Relaxed structures: BeCo

Films of BeCo with (110) faces were cut to different thicknesses. Each has the bulk's composition, and bare surfaces. The in-plane lattice was held at the bulk's, and all atoms relaxed.

BeCo (Pm-3m), spin-polarized, relaxed in PBE (GPAW):
{"group": "Pm-3m", "cell": {"a": 2.6}, "sites": [["Be", "1a", 0, 0, 0], ["Co", "1b", 0.5, 0.5, 0.5]]}

The (110) surface of BeCo (Pm-3m), 5.5 Å film, spin-polarized, relaxed in PBE (GPAW):
6
Lattice="2.5999 0 0 0 3.6768 0 0 0 16.6641" pbc="T T F"
Co 1.3 0 6.515
Be 0 1.838 6.523
Be 0 0 8.332
Co 1.3 1.838 8.332
Co 1.3 0 10.149
Be 0 1.838 10.141

The (110) surface of BeCo (Pm-3m), 7.3 Å film, spin-polarized, relaxed in PBE (GPAW):
8
Lattice="2.5999 0 0 0 3.6768 0 0 0 18.4961" pbc="T T F"
Be 0 1.838 6.439
Co 1.3 0 6.552
Co 1.3 1.838 8.253
Be 0 0 8.431
Be 0 1.838 10.065
Co 1.3 0 10.244
Co 1.3 1.838 11.945
Be 0 0 12.057

The (110) surface of BeCo (Pm-3m), 9.2 Å film, spin-polarized, relaxed in PBE (GPAW):
10
Lattice="2.5999 0 0 0 3.6768 0 0 0 20.3281" pbc="T T F"
Co 1.3 0 6.521
Be 0 1.838 6.506
Co 1.3 1.838 8.304
Be 0 0 8.36
Co 1.3 0 10.164
Be 0 1.838 10.164
Be 0 0 11.968
Co 1.3 1.838 12.024
Co 1.3 0 13.807
Be 0 1.838 13.822

The (110) surface of BeCo (Pm-3m), 11.0 Å film, spin-polarized, relaxed in PBE (GPAW):
12
Lattice="2.5999 0 0 0 3.6768 0 0 0 22.1602" pbc="T T F"
Co 1.3 0 6.534
Be 0 1.838 6.464
Co 1.3 1.838 8.268
Be 0 0 8.396
Be 0 1.838 10.11
Co 1.3 0 10.192
Co 1.3 1.838 11.968
Be 0 0 12.05
Be 0 1.838 13.764
Co 1.3 0 13.892
Co 1.3 1.838 15.626
Be 0 0 15.696
